Relaxed structures: SiO2

A uniaxial stress strained SiO2 along [1-100]. Positive strain is tensile. The atoms and the rest of the lattice relaxed, so that the only stress is the imposed one.

SiO2 (P6422), +1.5% uniaxial strain along [1-100], relaxed in r2SCAN (VASP):
{"group": "C222", "cell": {"a": 5.053, "b": 8.899, "c": 5.501}, "sites": [["O", "4h", 0, 0.2088, 0.5], ["O", "8l", 0.1867, 0.395, 0.834], ["Si", "2b", 0, 0.5, 0], ["Si", "4k", 0.25, 0.25, 0.6683]]}

SiO2 (P6422), +1.5% uniaxial strain along [1-100], relaxed in PBE (VASP):
{"group": "C222", "cell": {"a": 5.097, "b": 8.979, "c": 5.544}, "sites": [["O", "4h", 0, 0.2085, 0.5], ["O", "8l", 0.187, 0.3951, 0.834], ["Si", "2b", 0, 0.5, 0], ["Si", "4k", 0.25, 0.25, 0.6683]]}

SiO2 (P6422), +3% uniaxial strain along [1-100], relaxed in r2SCAN (VASP):
{"group": "C222", "cell": {"a": 5.045, "b": 9.031, "c": 5.454}, "sites": [["O", "4h", 0, 0.2092, 0.5], ["O", "8l", 0.1862, 0.3943, 0.8347], ["Si", "2b", 0, 0.5, 0], ["Si", "4k", 0.25, 0.25, 0.6699]]}

SiO2 (P6422), +3% uniaxial strain along [1-100], relaxed in PBE (VASP):
{"group": "C222", "cell": {"a": 5.089, "b": 9.111, "c": 5.499}, "sites": [["O", "4h", 0, 0.2089, 0.5], ["O", "8l", 0.1865, 0.3944, 0.8346], ["Si", "2b", 0, 0.5, 0], ["Si", "4k", 0.25, 0.25, 0.6699]]}

SiO2 (P6422), +4.5% uniaxial strain along [1-100], relaxed in r2SCAN (VASP):
{"group": "C222", "cell": {"a": 5.038, "b": 9.162, "c": 5.408}, "sites": [["O", "4h", 0, 0.2096, 0.5], ["O", "8l", 0.1859, 0.3937, 0.8353], ["Si", "2b", 0, 0.5, 0], ["Si", "4k", 0.25, 0.25, 0.6716]]}

SiO2 (P6422), +4.5% uniaxial strain along [1-100], relaxed in PBE (VASP):
{"group": "C222", "cell": {"a": 5.081, "b": 9.244, "c": 5.453}, "sites": [["O", "4h", 0, 0.2093, 0.5], ["O", "8l", 0.1862, 0.3938, 0.8352], ["Si", "2b", 0, 0.5, 0], ["Si", "4k", 0.25, 0.25, 0.6716]]}

SiO2 (P6422), +4.5% uniaxial strain along [1-100], other dimensions held, relaxed in r2SCAN (VASP):
{"group": "C222", "cell": {"a": 5.062, "b": 9.162, "c": 5.544}, "sites": [["O", "4h", 0, 0.2115, 0.5], ["O", "8l", 0.1826, 0.3929, 0.8347], ["Si", "2b", 0, 0.5, 0], ["Si", "4k", 0.25, 0.25, 0.6707]]}

SiO2 (P6422), +4.5% uniaxial strain along [1-100], other dimensions held, relaxed in PBE (VASP):
{"group": "C222", "cell": {"a": 5.107, "b": 9.244, "c": 5.588}, "sites": [["O", "4h", 0, 0.2111, 0.5], ["O", "8l", 0.1829, 0.393, 0.8347], ["Si", "2b", 0, 0.5, 0], ["Si", "4k", 0.25, 0.25, 0.6706]]}
